Relaxed structures: VSnS4

In VSnS4, every S atom was replaced by Se or Te. Each began in the structure of VSnS4, and the atoms and the lattice relaxed within its symmetry.

VSnTe4 (P3m1), spin-polarized, unstable to distortion according to a learned potential, relaxed in PBE+D3(BJ) (GPAW):
{"group": "P3m1", "cell": {"a": 3.939, "c": 12.269}, "sites": [["Sn", "1c", "2/3", "1/3", 0.6226], ["Te", "1a", 0, 0, 0.771], ["Te", "1b", "1/3", "2/3", 0.005], ["Te", "1b", "1/3", "2/3", 0.4705], ["Te", "1c", "2/3", "1/3", 0.2524], ["V", "1a", 0, 0, 0.1285]]}

VSnSe4 (P3m1), held on the lattice of VSnS4, spin-polarized, relaxed in PBE+D3(BJ) (GPAW):
{"group": "P3m1", "cell": {"a": 3.474, "c": 11.392}, "sites": [["Se", "1a", 0, 0, 0.772], ["Se", "1b", "1/3", "2/3", 0.4738], ["Se", "1b", "1/3", "2/3", 0.9968], ["Se", "1c", "2/3", "1/3", 0.2565], ["Sn", "1c", "2/3", "1/3", 0.6235], ["V", "1a", 0, 0, 0.1273]]}
